Monoclinic InGaAl2S6 from first principles

InGaAl2S6 was derived from GaAlO3 (Cm; itself made from Ga2O3 by substitution) by replacing 50% of the Ga by In in an ordered pattern, then replacing O by S.

We optimised the atoms and lattice with plane-wave PBE in VASP, keeping the symmetry. We then ran the hybrid HSE06@PBE (GPAW) on the result. For comparison we relaxed it with the machine-learned potential MACE-MPA-0.

Computing times, on virtual CPUs of a shared server
Method | k-points | One run
PBE (VASP) | 7×4×7 | not given
HSE06@PBE (GPAW) | 4×2×4 | 6 min on 4 CPUs
MACE-MPA-0 | n/a | under 1 s on 1 CPU
One run is the wall time to compute the 10-atom cell from scratch, at fixed geometry with those k-points, plus any analysis of its bands, orbitals and charges, which differs between methods.

The formation energy's elemental references include the S8 molecule.

Monoclinic, Cm (No. 8), with a = 16.037 Å, b = 3.710 Å, c = 7.141 Å, β = 102.5°
S 2a (0.4906, 0, 0.271), 2a (0.5015, 0, 0.765), 2a (0.1746, 0, 0.579), 2a (0.8314, 0, 0.445), 2a (0.8283, 0, 0.885), 2a (0.1786, 0, 0.079)
Al 2a (0.3452, 0, 0.682), 2a (0.0848, 0, 0.793)
In 2a (0.6567, 0, 0.309)
Ga 2a (0.9083, 0, 0.193)

In has 6 S at 2.55 to 2.76 Å; Ga has 4 S at 2.28 to 2.39 Å.

Band gap (eV): PBE gives 1.31, HSE06@PBE gives 2.31
Formation energy (eV/atom): PBE gives −0.783, MACE-MPA-0 gives −0.799
Volume per atom (Å³): PBE gives 20.74, MACE-MPA-0 gives 20.73
Bulk modulus (GPa): MACE-MPA-0 gives 65
Harmonic-mean electron mass (m_e): PBE gives 0.177

In PBE the gap is indirect; the valence edge is mainly S p.

At 0 K, MACE-MPA-0 finds no imaginary vibration in a supercell of 20 atoms.